Relaxed structures: TiNi3

In TiNi3, a fraction x of the Ti atoms was replaced by Zr. Every composition used one cell of 8 atoms with 2 of these sites, and the atoms and the lattice relaxed.

TiNi3 (Fmmm), relaxed in r2SCAN (our DFT code):
{"group": "Fmmm", "cell": {"a": 5.033, "b": 5.034, "c": 7.234}, "sites": [["Ni", "4b", 0, 0, 0.5], ["Ni", "8f", 0.25, 0.25, 0.25], ["Ti", "4a", 0, 0, 0]]}

TiNi3 (Fmmm), relaxed in PBEsol (our DFT code):
{"group": "Fmmm", "cell": {"a": 5.019, "b": 5.021, "c": 7.191}, "sites": [["Ni", "4b", 0, 0, 0.5], ["Ni", "8f", 0.25, 0.25, 0.25], ["Ti", "4a", 0, 0, 0]]}

TiNi3 (Fmmm), relaxed in vdW-DF3-opt2 (Quantum ESPRESSO):
{"group": "Fmmm", "cell": {"a": 5.042, "b": 5.045, "c": 7.224}, "sites": [["Ni", "4b", 0, 0, 0.5], ["Ni", "8f", 0.25, 0.25, 0.25], ["Ti", "4a", 0, 0, 0]]}

TiNi3 (Fmmm), relaxed in r2SCAN+rVV10 (our DFT code):
{"group": "Fmmm", "cell": {"a": 5.016, "b": 5.017, "c": 7.214}, "sites": [["Ni", "4b", 0, 0, 0.5], ["Ni", "8f", 0.25, 0.25, 0.25], ["Ti", "4a", 0, 0, 0]]}

TiNi3 (Fmmm), relaxed in HSE06 (our DFT code):
{"group": "Fmmm", "cell": {"a": 5.017, "b": 5.025, "c": 7.241}, "sites": [["Ni", "4b", 0, 0, 0.5], ["Ni", "8f", 0.25, 0.25, 0.25], ["Ti", "4a", 0, 0, 0]]}

TiNi3 (Fmmm), relaxed in HISS+SOC (our DFT code):
{"group": "Fmmm", "cell": {"a": 5.007, "b": 5.016, "c": 7.169}, "sites": [["Ni", "4b", 0, 0, 0.5], ["Ni", "8f", 0.25, 0.25, 0.25], ["Ti", "4a", 0, 0, 0]]}

ZrTiNi6 (Cmmm), relaxed in PBEsol (our DFT code):
{"group": "Cmmm", "cell": {"a": 5.121, "b": 7.301, "c": 5.144}, "sites": [["Ni", "2b", 0, 0.5, 0], ["Ni", "2d", 0, 0, 0.5], ["Ni", "8m", 0.25, 0.25, 0.2599], ["Ti", "2c", 0, 0.5, 0.5], ["Zr", "2a", 0, 0, 0]]}

ZrTiNi6 (Cmmm), relaxed in vdW-DF3-opt2 (Quantum ESPRESSO):
{"group": "Cmmm", "cell": {"a": 5.145, "b": 7.337, "c": 5.17}, "sites": [["Ni", "2b", 0, 0.5, 0], ["Ni", "2d", 0, 0, 0.5], ["Ni", "8m", 0.25, 0.25, 0.2601], ["Ti", "2c", 0, 0.5, 0.5], ["Zr", "2a", 0, 0, 0]]}

ZrTiNi6 (Cmmm), relaxed in r2SCAN+rVV10 (our DFT code):
{"group": "Cmmm", "cell": {"a": 5.122, "b": 7.322, "c": 5.146}, "sites": [["Ni", "2b", 0, 0.5, 0], ["Ni", "2d", 0, 0, 0.5], ["Ni", "8m", 0.25, 0.25, 0.2602], ["Ti", "2c", 0, 0.5, 0.5], ["Zr", "2a", 0, 0, 0]]}

ZrTiNi6 (Cmmm), relaxed in HSE06 (our DFT code):
{"group": "Cmmm", "cell": {"a": 5.134, "b": 7.336, "c": 5.15}, "sites": [["Ni", "2b", 0, 0.5, 0], ["Ni", "2d", 0, 0, 0.5], ["Ni", "8m", 0.25, 0.25, 0.2594], ["Ti", "2c", 0, 0.5, 0.5], ["Zr", "2a", 0, 0, 0]]}

ZrTiNi6 (Cmmm), relaxed in HISS+SOC (our DFT code):
{"group": "Cmmm", "cell": {"a": 5.122, "b": 7.279, "c": 5.14}, "sites": [["Ni", "2b", 0, 0.5, 0], ["Ni", "2d", 0, 0, 0.5], ["Ni", "8m", 0.25, 0.25, 0.2596], ["Ti", "2c", 0, 0.5, 0.5], ["Zr", "2a", 0, 0, 0]]}

ZrNi3 (Fmmm), relaxed in r2SCAN (our DFT code):
{"group": "Fmmm", "cell": {"a": 5.246, "b": 5.247, "c": 7.489}, "sites": [["Ni", "4b", 0, 0, 0.5], ["Ni", "8f", 0.25, 0.25, 0.25], ["Zr", "4a", 0, 0, 0]]}

ZrNi3 (Fmmm), relaxed in PBEsol (our DFT code):
{"group": "Fmmm", "cell": {"a": 5.221, "b": 5.222, "c": 7.445}, "sites": [["Ni", "4b", 0, 0, 0.5], ["Ni", "8f", 0.25, 0.25, 0.25], ["Zr", "4a", 0, 0, 0]]}

ZrNi3 (Fmmm), relaxed in r2SCAN+rVV10 (our DFT code):
{"group": "Fmmm", "cell": {"a": 5.228, "b": 5.228, "c": 7.466}, "sites": [["Ni", "4b", 0, 0, 0.5], ["Ni", "8f", 0.25, 0.25, 0.25], ["Zr", "4a", 0, 0, 0]]}

ZrNi3 (Fmmm), relaxed in HSE06 (our DFT code):
{"group": "Fmmm", "cell": {"a": 5.233, "b": 5.234, "c": 7.485}, "sites": [["Ni", "4b", 0, 0, 0.5], ["Ni", "8f", 0.25, 0.25, 0.25], ["Zr", "4a", 0, 0, 0]]}
